Trigonal Mg2HfZrSi2 from first principles

The starting structure is that of ZrBeSi (P6_3/mmc), with half of the Zr replaced by Hf and Be replaced by Mg in one ordered arrangement.

Method
The geometry is from PBE (VASP, 450 eV cutoff) under symmetry constraints. Single-point runs followed with LAK (VASP). Values from the machine-learned potential SevenNet-l3i5 follow a separate relaxation.

Computing times, on virtual CPUs of a shared server
Method | k-points | One run
PBE (VASP) | 10×10×6 | 70 s on 1 CPU
LAK (VASP) | 10×10×6 | 9.6 min on 1 CPU
SevenNet-l3i5 | n/a | under 1 s on 1 CPU
One run is the wall time to compute the 6-atom cell from scratch, at fixed geometry with those k-points, plus any analysis of its bands, orbitals and charges, which differs between methods.

A machine-learned potential finds that this structure, once disturbed, distorts and gains at least 190 meV per atom. The density of states is a broadened average over interpolated bands, and can be 20% or more from the value at the Fermi level itself.

Structure
data_Mg2HfZrSi2
_symmetry_space_group_name_H-M 'P-3m1'
_symmetry_Int_Tables_number 164
_cell_length_a 4.483
_cell_length_b 4.483
_cell_length_c 6.215
_cell_angle_alpha 90
_cell_angle_beta 90
_cell_angle_gamma 120
loop_
_atom_site_label
_atom_site_fract_x
_atom_site_fract_y
_atom_site_fract_z
Mg1 0.3333 0.6667 0.2521
Si1 0.6667 0.3333 0.2426
Zr1 0 0 0.5
Hf1 0 0 0

Properties
Property | Method and value
Formation energy (eV/atom) | PBE gives −0.226, SevenNet-l3i5 gives −0.230
Volume per atom (Å³) | PBE gives 18.03, SevenNet-l3i5 gives 18.19
Bulk modulus (GPa) | SevenNet-l3i5 gives 80
Density of states at E_F (states/eV per atom) | PBE gives 0.65, LAK gives 0.56

It has no band gap in PBE, and the states at the Fermi level are mainly Zr d and Hf d.

Stability
At 0 K, SevenNet-l3i5 finds it unstable, with imaginary vibration in a supercell of 48 atoms (down to 79i cm⁻¹).